Crystal record: Pb3ZrHfSnO9 (Pm)

Pb3ZrHfSnO9 was modelled from Pb3ZrTi2O9 (Pm; itself made from PbTiO3 by substitution) by replacing Ti by Sn, then replacing 50% of the Sn by Hf in an ordered pattern.

The geometry is from r2SCAN (VASP, 520 eV cutoff) under symmetry constraints. Single-point runs followed with the hybrid HSE06@PBE (GPAW). Values from PBEsol (VASP) follow a separate relaxation.

Computing times, on virtual CPUs of a shared server
Method | k-points | One run
r2SCAN (VASP) | 5×7×5 | not given
r2SCAN (GPAW) | 5×7×5 | 22 min on 8 CPUs
PBEsol (VASP) | 5×7×5 | not given
SCAN (VASP) | 5×7×5 | not given
HSE06@PBE (GPAW) | 3×4×3 | 11 min on 8 CPUs
One run is the wall time to compute the 15-atom cell from scratch, at fixed geometry with those k-points, plus any analysis of its bands, orbitals and charges, which differs between methods.

The HSE06@PBE k-mesh misses a band edge, which was reached by a step of 0.30 eV along the r2SCAN bands. Spin-orbit coupling is left out of the properties listed below, though the crystal holds Pb.

The crystal is monoclinic (Pm). Its primitive cell in extended XYZ format, in Å:
15
Lattice="5.9191 0 -0.2949 0 4.1202 0 -2.5166 0 8.8835" pbc="T T T"
O 0.097 0 3.111
O 1.586 2.06 1.453
O 1.701 2.06 4.499
O 3.166 0 5.749
O 4.611 2.06 4.167
O -1.164 2.06 7.553
O 2.873 0 -0.087
O 1.855 2.06 7.212
O 4.581 2.06 1.407
Hf 0.335 2.06 2.998
Sn 3.377 2.06 5.779
Zr 3.167 2.06 -0.022
Pb 0.51 0 0.001
Pb 3.617 0 2.969
Pb 0.754 0 5.878

At 0 K, the machine-learned potential MACE-MPA-0 finds it unstable, with imaginary vibration at the zone centre (down to 57i cm⁻¹). Its r2SCAN energy of mixing from Pb3ZrSn2O9 and Pb3ZrHf2O9 in the Amm2 structure is −4 meV/atom.

Band gap (eV): r2SCAN gives 3.24, HSE06@PBE gives 3.84, PBEsol gives 2.70
Formation energy (eV/atom): r2SCAN gives −2.415, PBEsol gives −2.247
Volume per atom (Å³): r2SCAN gives 14.24, PBEsol gives 14.12
Harmonic-mean electron mass (m_e): r2SCAN gives 0.378

In r2SCAN the gap is indirect; the valence edge is mainly O p and Pb s.